Relaxed structures: Ga2O3

The amount of Sn in Ga2O3 was varied, by putting it in place of one Ga atom (4-fold site) in cells of 30, 20 and 10 atoms. In each cell the atoms and the lattice relaxed.

Sn substituting for Ga (4-fold site) in Ga2O3 (C2/m), 8.33% Sn, relaxed in r2SCAN (VASP):
30
Lattice="-3.0789 5.937 -0.0158 -1.5357 -4.4314 -5.9907 -4.6142 -1.5015 6.0072" pbc="T T T"
Ga -4.609 0.017 -4.875
Ga -3.059 -3.059 -4.043
O -4.576 1.665 -4
O -4.629 -1.629 -3.924
O -3.079 -2.877 -2.076
O -3.061 3.269 -2.137
O -3.092 -0.322 -2.011
O -6.139 -0.18 -1.962
Ga -4.648 -1.48 -1.897
Ga -1.503 -1.392 -1.912
Sn -3.078 1.482 -1.161
Ga -6.177 1.461 -1.119
O -4.605 -4.395 -0.05
O -4.702 1.528 0.005
O -1.458 1.535 0.016
O -4.597 4.418 0.036
O -7.7 -1.518 0.056
O -4.624 -1.525 0.061
Ga -6.164 -1.474 1.107
Ga -3.07 -1.495 1.083
O -3.079 0.165 1.924
Ga -7.687 1.447 1.853
Ga -4.631 1.384 1.938
O -6.186 0.17 1.998
O -6.145 -3.104 2.076
O -6.144 2.845 2.071
O -4.619 1.609 3.924
O -4.618 -1.61 4.03
Ga -6.16 3.118 4.086
Ga -4.59 0.006 4.909

Sn substituting for Ga (4-fold site) in Ga2O3 (C2/m), 8.33% Sn, relaxed in PBEsol (VASP):
30
Lattice="-3.0823 5.9243 -0.0114 -1.5381 -4.4268 -5.9937 -4.6203 -1.4942 6.0058" pbc="T T T"
Ga -4.613 0.014 -4.877
Ga -3.063 -3.061 -4.043
O -4.582 1.653 -3.985
O -4.636 -1.632 -3.927
O -3.083 -2.868 -2.076
O -3.065 3.258 -2.133
O -3.096 -0.316 -2.032
O -6.146 -0.178 -1.971
Ga -4.654 -1.476 -1.897
Ga -1.505 -1.385 -1.913
Sn -3.083 1.475 -1.152
Ga -6.188 1.455 -1.116
O -4.612 -4.387 -0.054
O -4.715 1.526 0.007
O -1.456 1.533 0.018
O -4.602 4.412 0.04
O -7.709 -1.512 0.056
O -4.628 -1.518 0.061
Ga -6.172 -1.469 1.103
Ga -3.072 -1.492 1.079
O -3.082 0.163 1.928
Ga -7.698 1.439 1.854
Ga -4.637 1.376 1.941
O -6.195 0.166 2.011
O -6.152 -3.099 2.073
O -6.152 2.838 2.073
O -4.626 1.61 3.927
O -4.624 -1.601 4.02
Ga -6.167 3.119 4.088
Ga -4.595 0.006 4.911

Sn substituting for Ga (4-fold site) in Ga2O3 (C2/m), 12.5% Sn, spin-polarized, relaxed in r2SCAN (VASP):
20
Lattice="-6.1678 -0.0098 0.0163 1.5237 -1.5346 6.0196 3.0932 6.0104 -0.0397" pbc="T T T"
O -1.516 4.45 0.034
O 1.553 4.47 0.042
O -1.641 1.539 0.054
Ga -3.057 4.483 1.091
Ga 0.013 4.509 1.101
O 0.029 0.175 1.938
Ga -4.619 1.449 1.877
O -3.121 0.149 2.026
Ga -1.556 1.377 1.97
O 0.009 2.852 2.047
O -3.085 2.857 2.075
O -1.536 1.573 3.929
O 1.555 1.779 3.866
O -1.531 4.137 3.986
O 1.545 4.329 4.032
Ga 0.037 3.057 4.083
Ga 3.064 3.061 4.086
Sn 1.456 -0.034 4.823
Ga -1.563 -0.035 4.904
O -3.069 0.021 5.98

Sn substituting for Ga (4-fold site) in Ga2O3 (C2/m), 12.5% Sn, spin-polarized, relaxed in PBEsol (VASP):
20
Lattice="-6.1813 -0.0087 0.0101 1.5333 -1.5178 6.0263 3.099 5.9855 -0.0259" pbc="T T T"
O -1.647 1.537 0.047
O -1.526 4.444 0.038
O 1.554 4.458 0.048
Ga -3.069 4.465 1.091
Ga 0.008 4.496 1.103
O 0.025 0.173 1.947
Ga -4.626 1.433 1.89
O -3.122 0.144 2.042
Ga -1.559 1.373 1.971
O -3.091 2.846 2.082
O 0.008 2.84 2.05
O -1.535 1.581 3.934
O 1.553 1.765 3.878
O -1.538 4.146 3.968
O 1.549 4.317 4.036
Ga 0.031 3.055 4.089
Ga 3.071 3.06 4.096
Ga -1.556 -0.03 4.902
Sn 1.489 -0.03 4.863
O -3.043 0.034 6.001

Sn substituting for Ga (4-fold site) in Ga2O3 (C2/m), 25% Sn, relaxed in r2SCAN (VASP):
10
Lattice="3.074 0 0 0 6.2029 -0.0968 -1.537 -1.6523 6.1446" pbc="T T T"
O 1.537 1.606 0.044
O 1.537 4.577 0.008
Ga 0 4.631 1.078
Ga 1.537 1.471 1.937
O 0 0.163 1.986
O 0 2.959 2.057
O 1.537 1.767 3.896
Ga 0 3.081 4.122
O 1.537 4.234 4.095
Sn 1.537 -0.083 4.871

Sn substituting for Ga (4-fold site) in Ga2O3 (C2/m), 25% Sn, relaxed in PBEsol (VASP):
10
Lattice="3.0853 0 0 0 6.1953 -0.0776 -1.5426 -1.6316 6.1207" pbc="T T T"
O 1.543 1.6 0.046
O 1.543 4.591 0.028
Ga 0 4.635 1.093
Ga 1.543 1.473 1.937
O 0 0.162 2.012
O 0 2.953 2.055
O 1.543 1.778 3.898
Ga 0 3.094 4.118
O 1.543 4.241 4.057
Sn 1.543 -0.077 4.851
